Relaxed structures: Sc2In2GaN5

In Sc2In2GaN5, every In atom was replaced by Al or Y. Each began in the structure of Sc2In2GaN5, and the atoms and the lattice relaxed within its symmetry.

Sc2In2GaN5 (R-3m), relaxed in HSE06 (our DFT code):
{"group": "R-3m", "cell": {"a": 3.197, "c": 38.51}, "sites": [["Ga", "3a", 0, 0, 0], ["In", "6c", 0, 0, 0.202], ["N", "3b", 0, 0, 0.5], ["N", "6c", 0, 0, 0.0958], ["N", "6c", 0, 0, 0.3028], ["Sc", "6c", 0, 0, 0.3966]]}

Sc2In2GaN5 (R-3m), relaxed in PBEsol (our DFT code):
{"group": "R-3m", "cell": {"a": 3.2, "c": 38.396}, "sites": [["Ga", "3a", 0, 0, 0], ["In", "6c", 0, 0, 0.2022], ["N", "3b", 0, 0, 0.5], ["N", "6c", 0, 0, 0.0953], ["N", "6c", 0, 0, 0.3028], ["Sc", "6c", 0, 0, 0.3964]]}

Sc2In2GaN5 (R-3m), relaxed in AM05 (VASP):
{"group": "R-3m", "cell": {"a": 3.201, "c": 38.422}, "sites": [["Ga", "3a", 0, 0, 0], ["In", "6c", 0, 0, 0.2022], ["N", "3b", 0, 0, 0.5], ["N", "6c", 0, 0, 0.0954], ["N", "6c", 0, 0, 0.3028], ["Sc", "6c", 0, 0, 0.3964]]}

Sc2In2GaN5 (R-3m), relaxed in r2SCAN+rVV10 (our DFT code):
{"group": "R-3m", "cell": {"a": 3.2, "c": 38.501}, "sites": [["Ga", "3a", 0, 0, 0], ["In", "6c", 0, 0, 0.202], ["N", "3b", 0, 0, 0.5], ["N", "6c", 0, 0, 0.0957], ["N", "6c", 0, 0, 0.3029], ["Sc", "6c", 0, 0, 0.3965]]}

Sc2In2GaN5 (R-3m), relaxed in MS0 (VASP):
{"group": "R-3m", "cell": {"a": 3.215, "c": 38.692}, "sites": [["Ga", "3a", 0, 0, 0], ["In", "6c", 0, 0, 0.202], ["N", "3b", 0, 0, 0.5], ["N", "6c", 0, 0, 0.0957], ["N", "6c", 0, 0, 0.303], ["Sc", "6c", 0, 0, 0.3964]]}

Sc2In2GaN5 (R-3m), relaxed in PBEsol0 (our DFT code):
{"group": "R-3m", "cell": {"a": 3.175, "c": 38.2}, "sites": [["Ga", "3a", 0, 0, 0], ["In", "6c", 0, 0, 0.202], ["N", "3b", 0, 0, 0.5], ["N", "6c", 0, 0, 0.0958], ["N", "6c", 0, 0, 0.3029], ["Sc", "6c", 0, 0, 0.3966]]}

Sc2In2GaN5 (R-3m), relaxed in optB88-vdW (CP2K):
{"group": "R-3m", "cell": {"a": 3.244, "c": 38.955}, "sites": [["Ga", "3a", 0, 0, 0], ["In", "6c", 0, 0, 0.2024], ["N", "3b", 0, 0, 0.5], ["N", "6c", 0, 0, 0.0949], ["N", "6c", 0, 0, 0.3025], ["Sc", "6c", 0, 0, 0.3963]]}

Sc2Al2GaN5 (R-3m), relaxed in HSE06 (our DFT code):
{"group": "R-3m", "cell": {"a": 3.025, "c": 36.614}, "sites": [["Al", "6c", 0, 0, 0.1982], ["Ga", "3a", 0, 0, 0], ["N", "3b", 0, 0, 0.5], ["N", "6c", 0, 0, 0.1043], ["N", "6c", 0, 0, 0.3007], ["Sc", "6c", 0, 0, 0.4015]]}

Sc2Al2GaN5 (R-3m), relaxed in PBEsol (our DFT code):
{"group": "R-3m", "cell": {"a": 3.027, "c": 36.568}, "sites": [["Al", "6c", 0, 0, 0.1984], ["Ga", "3a", 0, 0, 0], ["N", "3b", 0, 0, 0.5], ["N", "6c", 0, 0, 0.1041], ["N", "6c", 0, 0, 0.3007], ["Sc", "6c", 0, 0, 0.4014]]}

Sc2Al2GaN5 (R-3m), relaxed in AM05 (VASP):
{"group": "R-3m", "cell": {"a": 3.027, "c": 36.587}, "sites": [["Al", "6c", 0, 0, 0.1984], ["Ga", "3a", 0, 0, 0], ["N", "3b", 0, 0, 0.5], ["N", "6c", 0, 0, 0.1042], ["N", "6c", 0, 0, 0.3008], ["Sc", "6c", 0, 0, 0.4014]]}

Sc2Al2GaN5 (R-3m), relaxed in r2SCAN+rVV10 (our DFT code):
{"group": "R-3m", "cell": {"a": 3.026, "c": 36.643}, "sites": [["Al", "6c", 0, 0, 0.1983], ["Ga", "3a", 0, 0, 0], ["N", "3b", 0, 0, 0.5], ["N", "6c", 0, 0, 0.1044], ["N", "6c", 0, 0, 0.3009], ["Sc", "6c", 0, 0, 0.4014]]}

Sc2Al2GaN5 (R-3m), relaxed in MS0 (VASP):
{"group": "R-3m", "cell": {"a": 3.039, "c": 36.776}, "sites": [["Al", "6c", 0, 0, 0.1981], ["Ga", "3a", 0, 0, 0], ["N", "3b", 0, 0, 0.5], ["N", "6c", 0, 0, 0.1047], ["N", "6c", 0, 0, 0.3008], ["Sc", "6c", 0, 0, 0.4016]]}

Sc2Al2GaN5 (R-3m), relaxed in PBEsol0 (our DFT code):
{"group": "R-3m", "cell": {"a": 3.008, "c": 36.386}, "sites": [["Al", "6c", 0, 0, 0.1983], ["Ga", "3a", 0, 0, 0], ["N", "3b", 0, 0, 0.5], ["N", "6c", 0, 0, 0.1042], ["N", "6c", 0, 0, 0.3008], ["Sc", "6c", 0, 0, 0.4014]]}

Sc2Y2GaN5 (R-3m), relaxed in PBEsol (our DFT code):
{"group": "R-3m", "cell": {"a": 3.258, "c": 39.277}, "sites": [["Ga", "3a", 0, 0, 0], ["N", "3b", 0, 0, 0.5], ["N", "6c", 0, 0, 0.0934], ["N", "6c", 0, 0, 0.3037], ["Sc", "6c", 0, 0, 0.3941], ["Y", "6c", 0, 0, 0.2034]]}

Sc2Y2GaN5 (R-3m), relaxed in AM05 (VASP):
{"group": "R-3m", "cell": {"a": 3.259, "c": 39.291}, "sites": [["Ga", "3a", 0, 0, 0], ["N", "3b", 0, 0, 0.5], ["N", "6c", 0, 0, 0.0935], ["N", "6c", 0, 0, 0.3037], ["Sc", "6c", 0, 0, 0.3942], ["Y", "6c", 0, 0, 0.2033]]}

Sc2Y2GaN5 (R-3m), relaxed in r2SCAN+rVV10 (our DFT code):
{"group": "R-3m", "cell": {"a": 3.269, "c": 39.479}, "sites": [["Ga", "3a", 0, 0, 0], ["N", "3b", 0, 0, 0.5], ["N", "6c", 0, 0, 0.0934], ["N", "6c", 0, 0, 0.3039], ["Sc", "6c", 0, 0, 0.3941], ["Y", "6c", 0, 0, 0.2034]]}

Sc2Y2GaN5 (R-3m), relaxed in MS0 (VASP):
{"group": "R-3m", "cell": {"a": 3.286, "c": 39.584}, "sites": [["Ga", "3a", 0, 0, 0], ["N", "3b", 0, 0, 0.5], ["N", "6c", 0, 0, 0.0936], ["N", "6c", 0, 0, 0.3039], ["Sc", "6c", 0, 0, 0.3941], ["Y", "6c", 0, 0, 0.2033]]}

Sc2Y2GaN5 (R-3m), relaxed in PBEsol0 (our DFT code):
{"group": "R-3m", "cell": {"a": 3.244, "c": 39.207}, "sites": [["Ga", "3a", 0, 0, 0], ["N", "3b", 0, 0, 0.5], ["N", "6c", 0, 0, 0.0934], ["N", "6c", 0, 0, 0.3039], ["Sc", "6c", 0, 0, 0.3941], ["Y", "6c", 0, 0, 0.2034]]}

Sc2Y2GaN5 (R-3m), relaxed in optB88-vdW (CP2K):
{"group": "R-3m", "cell": {"a": 3.296, "c": 39.7}, "sites": [["Ga", "3a", 0, 0, 0], ["N", "3b", 0, 0, 0.5], ["N", "6c", 0, 0, 0.0936], ["N", "6c", 0, 0, 0.3033], ["Sc", "6c", 0, 0, 0.3944], ["Y", "6c", 0, 0, 0.2033]]}

Sc2Y2GaN5 (R-3m), held on the lattice of Sc2In2GaN5, relaxed in HSE06 (our DFT code):
{"group": "R-3m", "cell": {"a": 3.197, "c": 38.51}, "sites": [["Ga", "3a", 0, 0, 0], ["N", "3b", 0, 0, 0.5], ["N", "6c", 0, 0, 0.0931], ["N", "6c", 0, 0, 0.3041], ["Sc", "6c", 0, 0, 0.3939], ["Y", "6c", 0, 0, 0.2035]]}

Sc2Y2GaN5 (R-3m), held on the lattice of Sc2In2GaN5, relaxed in PBEsol (our DFT code):
{"group": "R-3m", "cell": {"a": 3.2, "c": 38.396}, "sites": [["Ga", "3a", 0, 0, 0], ["N", "3b", 0, 0, 0.5], ["N", "6c", 0, 0, 0.093], ["N", "6c", 0, 0, 0.304], ["Sc", "6c", 0, 0, 0.3938], ["Y", "6c", 0, 0, 0.2036]]}

Sc2Y2GaN5 (R-3m), held on the lattice of Sc2In2GaN5, relaxed in r2SCAN (our DFT code):
{"group": "R-3m", "cell": {"a": 3.208, "c": 38.599}, "sites": [["Ga", "3a", 0, 0, 0], ["N", "3b", 0, 0, 0.5], ["N", "6c", 0, 0, 0.093], ["N", "6c", 0, 0, 0.3041], ["Sc", "6c", 0, 0, 0.3938], ["Y", "6c", 0, 0, 0.2036]]}

Sc2Y2GaN5 (R-3m), held on the lattice of Sc2In2GaN5, relaxed in AM05 (VASP):
{"group": "R-3m", "cell": {"a": 3.201, "c": 38.422}, "sites": [["Ga", "3a", 0, 0, 0], ["N", "3b", 0, 0, 0.5], ["N", "6c", 0, 0, 0.0932], ["N", "6c", 0, 0, 0.304], ["Sc", "6c", 0, 0, 0.3939], ["Y", "6c", 0, 0, 0.2035]]}

Sc2Y2GaN5 (R-3m), held on the lattice of Sc2In2GaN5, relaxed in r2SCAN+rVV10 (our DFT code):
{"group": "R-3m", "cell": {"a": 3.2, "c": 38.501}, "sites": [["Ga", "3a", 0, 0, 0], ["N", "3b", 0, 0, 0.5], ["N", "6c", 0, 0, 0.093], ["N", "6c", 0, 0, 0.3042], ["Sc", "6c", 0, 0, 0.3937], ["Y", "6c", 0, 0, 0.2036]]}

Sc2Y2GaN5 (R-3m), held on the lattice of Sc2In2GaN5, relaxed in MS0 (VASP):
{"group": "R-3m", "cell": {"a": 3.215, "c": 38.69}, "sites": [["Ga", "3a", 0, 0, 0], ["N", "3b", 0, 0, 0.5], ["N", "6c", 0, 0, 0.0933], ["N", "6c", 0, 0, 0.3041], ["Sc", "6c", 0, 0, 0.3939], ["Y", "6c", 0, 0, 0.2034]]}

Sc2Y2GaN5 (R-3m), held on the lattice of Sc2In2GaN5, relaxed in PBEsol0 (our DFT code):
{"group": "R-3m", "cell": {"a": 3.175, "c": 38.201}, "sites": [["Ga", "3a", 0, 0, 0], ["N", "3b", 0, 0, 0.5], ["N", "6c", 0, 0, 0.093], ["N", "6c", 0, 0, 0.3042], ["Sc", "6c", 0, 0, 0.3937], ["Y", "6c", 0, 0, 0.2036]]}
